Relaxed structures: TiSi2O6

Biaxial strain was applied to TiSi2O6 in the (001) plane. Positive strain is tensile. Indices refer to the conventional cell of the ordered crystal (C222). The atoms and the rest of the lattice relaxed, so that the only stress is the imposed one.

TiSi2O6 (C222), relaxed in PBE (GPAW):
{"group": "C222", "cell": {"a": 5.2, "b": 9.513, "c": 5.874}, "sites": [["O", "4h", 0, 0.216, 0.5], ["O", "8l", 0.197, 0.388, 0.1795], ["Si", "4k", 0.25, 0.25, 0.3407], ["Ti", "2b", 0, 0.5, 0]]}

TiSi2O6 (C222), +1% biaxial strain in the (001) plane, relaxed in PBE (GPAW):
{"group": "C222", "cell": {"a": 5.252, "b": 9.609, "c": 5.8}, "sites": [["O", "4h", 0, 0.2168, 0.5], ["O", "8l", 0.1959, 0.3875, 0.1791], ["Si", "4k", 0.25, 0.25, 0.3406], ["Ti", "2b", 0, 0.5, 0]]}

TiSi2O6 (C222), +2% biaxial strain in the (001) plane, relaxed in PBE (GPAW):
{"group": "C222", "cell": {"a": 5.304, "b": 9.704, "c": 5.725}, "sites": [["O", "4h", 0, 0.2174, 0.5], ["O", "8l", 0.1949, 0.387, 0.1786], ["Si", "4k", 0.25, 0.25, 0.3405], ["Ti", "2b", 0, 0.5, 0]]}

TiSi2O6 (C222), +3% biaxial strain in the (001) plane, relaxed in PBE (GPAW):
{"group": "C222", "cell": {"a": 5.356, "b": 9.799, "c": 5.648}, "sites": [["O", "4h", 0, 0.218, 0.5], ["O", "8l", 0.1939, 0.3865, 0.1782], ["Si", "4k", 0.25, 0.25, 0.3405], ["Ti", "2b", 0, 0.5, 0]]}

TiSi2O6 (C222), +3% biaxial strain in the (001) plane, other dimensions held, relaxed in PBE (GPAW):
{"group": "C222", "cell": {"a": 5.356, "b": 9.799, "c": 5.874}, "sites": [["O", "4h", 0, 0.2188, 0.5], ["O", "8l", 0.1878, 0.3852, 0.1801], ["Si", "4k", 0.25, 0.25, 0.3417], ["Ti", "2b", 0, 0.5, 0]]}
